Relaxed structures: TiWO5

In TiWO5 at 6 GPa, every Ti atom was replaced by V or Pb. Each began in the structure of TiWO5, and the atoms and the lattice relaxed at 6 GPa within its symmetry.

VWO5 (Pmn21), at 6 GPa, spin-polarized, relaxed in PBEsol (VASP):
{"group": "Pmn2_1", "cell": {"a": 3.785, "b": 3.766, "c": 11.944}, "sites": [["O", "2a", 0, 0.0042, 0.6774], ["O", "2a", 0, 0.0044, 0.3216], ["O", "2a", 0, 0.4891, 0.8468], ["O", "2a", 0, 0.4931, 0.1541], ["O", "2a", 0, 0.9909, 0.9997], ["V", "2a", 0, 0.9213, 0.849], ["W", "2a", 0, 0.9897, 0.1514]]}

PbWO5 (Pmn21), at 6 GPa, relaxed in PBEsol (VASP):
{"group": "Pmn2_1", "cell": {"a": 3.751, "b": 3.836, "c": 14.115}, "sites": [["O", "2a", 0, 0.0097, 0.661], ["O", "2a", 0, 0.479, 0.1469], ["O", "2a", 0, 0.4902, 0.9001], ["O", "2a", 0, 0.9874, 0.0143], ["O", "2a", 0, 0.9987, 0.2849], ["Pb", "2a", 0, 0.9894, 0.8545], ["W", "2a", 0, 0.9468, 0.1384]]}
